Computed properties of NbRu2Cu (P4/mmm)

The starting structure is a calculated one from the Alexandria database (agm001203592).

We optimised the atoms and lattice with plane-wave r2SCAN in our DFT code, keeping the symmetry. For comparison we relaxed it with the hybrid HSE06 (our DFT code).

Computing times, on virtual CPUs of a shared AMD EPYC server
Method | k-points | One run
r2SCAN (our DFT code) | 9×9×10 | 32 s on 1 CPU
r2SCAN (VASP) | 9×9×10 | not given
r2SCAN (our DFT code, second run) | 9×9×10 | 15 s on 1 CPU
HISS (our DFT code) | 7×7×8 | 43 s on 2 CPUs
HSE06 (our DFT code) | 7×7×8 | 37 s on 2 CPUs
One run is the wall time to compute the 4-atom cell from scratch, at fixed geometry with those k-points, plus any analysis of its bands, orbitals and charges, which differs between methods.

The plasma energy is the unscreened one, from the bands' slopes on the Fermi surface, which was sampled on a fine grid of its own, and not on the k-mesh. It is not the plasmon's energy, which is shifted by transitions between bands. Among metals that have been measured, Drude fits to optical data mostly come within 10% of such values for simple and noble metals. They are up to about 40% lower for transition metals and their compounds, and lower still for strongly correlated ones. The mean over directions is a root mean square. The product ρλ of resistivity and mean free path follows from the Fermi surface alone, which was sampled on a fine grid of its own, and not on the k-mesh. It assumes one mean free path λ for all electrons, and gives neither ρ nor λ by itself. The smaller it is, the less resistivity a thin film's or wire's surfaces add. As a guide to real films it is rough: among metals that have been measured, fits to resistivity against thickness match it for some, and are larger for most, at times tenfold. The mean over directions is a harmonic one, and can be far from the value in any one direction: here the values in the basal plane and along c differ by a factor of up to 1.9. HSE06 tends to make a metal's bands too wide and its moments too large, so a GGA is often nearer to measurement.

The crystal is tetragonal (P4/mmm). Its primitive cell in fractional coordinates:
a, b, c = 3.931, 3.931, 3.623 Å; α, β, γ = 90°, 90°, 90°
Cu 0.5 0.5 0
Nb 0 0 0
Ru 0 0.5 0.5
Ru 0.5 0 0.5

Method | Formation energy (eV/atom) | Volume per atom (Å³) | Drude plasma energy (mean over directions), in eV | Resistivity times mean free path, ρλ (mean over directions), in 10⁻¹⁶ Ω m²
r2SCAN | −0.108 | 13.99 | 5.58 | 7.75
HSE06 | −0.117 | 13.85 | n/a | n/a

It has no band gap in r2SCAN, and the states at the Fermi level are mainly Ru d. It has none in HISS or HSE06 either.

At 0 K, PBEsol in our DFT code finds no imaginary vibration in a supercell of 144 atoms.